Bi8Se3P (P3m1)

Bi8Se3P was modelled from Bi8Se3S (P3m1; itself made from Bi2Se by substitution) by replacing S by P.

VASP relaxed the cell in r2SCAN+D3(BJ), with PBE PAW potentials (P, Se, Bi_d), a 450 eV cutoff, Gaussian smearing of 0.1 eV. A copy was also relaxed with PBE+D3(BJ) (GPAW) and rVV10 (VASP).

Computing times, on virtual CPUs of a shared server
Method | k-points | One run
r2SCAN+D3(BJ) (VASP) | 9×9×2 | not given
r2SCAN+D3(BJ) (GPAW) | 9×9×2 | 7 min on 8 CPUs
PBE+D3(BJ) (GPAW) | 9×9×2 | 3 min on 6 CPUs
rVV10 (VASP) | 9×9×2 | not given
r2SCAN (VASP) | 9×9×2 | not given
One run is the wall time to compute the 12-atom cell from scratch, at fixed geometry with those k-points, plus any analysis of its bands, orbitals and charges, which differs between methods.

The density of states is a broadened average over interpolated bands, and can be 20% or more from the value at the Fermi level itself. The formation energy's elemental references include orthorhombic P.

data_Bi8Se3P
_symmetry_space_group_name_H-M 'P3m1'
_symmetry_Int_Tables_number 156
_cell_length_a 4.147
_cell_length_b 4.147
_cell_length_c 23.974
_cell_angle_alpha 90
_cell_angle_beta 90
_cell_angle_gamma 120
loop_
_atom_site_label
_atom_site_fract_x
_atom_site_fract_y
_atom_site_fract_z
P1 0 0 0.2147
Se1 0.6667 0.3333 0.7808
Se2 0.3333 0.6667 0.3557
Se3 0.3333 0.6667 0.6376
Bi1 0.6667 0.3333 0.5348
Bi2 0 0 0.4566
Bi3 0.6667 0.3333 0.2856
Bi4 0 0 0.7073
Bi5 0.6667 0.3333 0.0526
Bi6 0 0 0.955
Bi7 0.3333 0.6667 0.1463
Bi8 0.3333 0.6667 0.8729

Property | r2SCAN+D3(BJ) | PBE+D3(BJ) | rVV10
Formation energy (eV/atom) | −0.059 | −0.081 | −0.061
Volume per atom (Å³) | 29.75 | 29.11 | 31.71
Density of states within 0.4 eV of E_F (states/eV per atom) | 0.51 | 0.51 | 0.56

It has no band gap in r2SCAN+D3(BJ). The tight-binding model GFN1-xTB has no result, as it relaxes the crystal to another structure.